Relaxed structures: MgAg5

In MgAg5, every Ag atom was replaced by Li, Cu, Hf or Au. Each began in the structure of MgAg5, and the atoms and the lattice relaxed within its symmetry.

MgAg5 (P-62m), relaxed in r2SCAN (VASP):
{"group": "P-62m", "cell": {"a": 5.042, "c": 4.743}, "sites": [["Ag", "2c", "1/3", "2/3", 0], ["Ag", "3g", 0, 0.3334, 0.5], ["Mg", "1a", 0, 0, 0]]}

MgAg5 (P-62m), relaxed in PBEsol (VASP):
{"group": "P-62m", "cell": {"a": 4.985, "c": 4.695}, "sites": [["Ag", "2c", "1/3", "2/3", 0], ["Ag", "3g", 0, 0.335, 0.5], ["Mg", "1a", 0, 0, 0]]}

MgAg5 (P-62m), relaxed in OFR2 (VASP):
{"group": "P-62m", "cell": {"a": 4.993, "c": 4.702}, "sites": [["Ag", "2c", "1/3", "2/3", 0], ["Ag", "3g", 0, 0.334, 0.5], ["Mg", "1a", 0, 0, 0]]}

MgLi5 (P-62m), relaxed in r2SCAN (VASP):
{"group": "P-62m", "cell": {"a": 5.285, "c": 5.028}, "sites": [["Li", "2c", "1/3", "2/3", 0], ["Li", "3g", 0, 0.3371, 0.5], ["Mg", "1a", 0, 0, 0]]}

MgLi5 (P-62m), relaxed in PBEsol (VASP):
{"group": "P-62m", "cell": {"a": 5.259, "c": 5.009}, "sites": [["Li", "2c", "1/3", "2/3", 0], ["Li", "3g", 0, 0.3339, 0.5], ["Mg", "1a", 0, 0, 0]]}

MgLi5 (P-62m), relaxed in OFR2 (VASP):
{"group": "P-62m", "cell": {"a": 5.25, "c": 4.988}, "sites": [["Li", "2c", "1/3", "2/3", 0], ["Li", "3g", 0, 0.337, 0.5], ["Mg", "1a", 0, 0, 0]]}

MgCu5 (P-62m), relaxed in PBEsol (VASP):
{"group": "P-62m", "cell": {"a": 4.529, "c": 4.187}, "sites": [["Cu", "2c", "1/3", "2/3", 0], ["Cu", "3g", 0, 0.36, 0.5], ["Mg", "1a", 0, 0, 0]]}

MgCu5 (P-62m), relaxed in OFR2 (VASP):
{"group": "P-62m", "cell": {"a": 4.514, "c": 4.181}, "sites": [["Cu", "2c", "1/3", "2/3", 0], ["Cu", "3g", 0, 0.3583, 0.5], ["Mg", "1a", 0, 0, 0]]}

MgHf5 (P-62m), relaxed in PBEsol (VASP):
{"group": "P-62m", "cell": {"a": 5.422, "c": 5.026}, "sites": [["Hf", "2c", "1/3", "2/3", 0], ["Hf", "3g", 0, 0.3316, 0.5], ["Mg", "1a", 0, 0, 0]]}

MgHf5 (P-62m), relaxed in OFR2 (VASP):
{"group": "P-62m", "cell": {"a": 5.441, "c": 5.037}, "sites": [["Hf", "2c", "1/3", "2/3", 0], ["Hf", "3g", 0, 0.3297, 0.5], ["Mg", "1a", 0, 0, 0]]}

MgAu5 (P-62m), relaxed in OFR2 (VASP):
{"group": "P-62m", "cell": {"a": 5.005, "c": 4.714}, "sites": [["Au", "2c", "1/3", "2/3", 0], ["Au", "3g", 0, 0.3294, 0.5], ["Mg", "1a", 0, 0, 0]]}

MgHf5 (P-62m), held on the lattice of MgAg5, relaxed in r2SCAN (VASP):
{"group": "P-62m", "cell": {"a": 5.041, "c": 4.745}, "sites": [["Hf", "2c", "1/3", "2/3", 0], ["Hf", "3g", 0, 0.326, 0.5], ["Mg", "1a", 0, 0, 0]]}

MgHf5 (P-62m), held on the lattice of MgAg5, relaxed in PBEsol (VASP):
{"group": "P-62m", "cell": {"a": 4.985, "c": 4.696}, "sites": [["Hf", "2c", "1/3", "2/3", 0], ["Hf", "3g", 0, 0.3277, 0.5], ["Mg", "1a", 0, 0, 0]]}

MgHf5 (P-62m), held on the lattice of MgAg5, relaxed in OFR2 (VASP):
{"group": "P-62m", "cell": {"a": 4.993, "c": 4.701}, "sites": [["Hf", "2c", "1/3", "2/3", 0], ["Hf", "3g", 0, 0.3268, 0.5], ["Mg", "1a", 0, 0, 0]]}
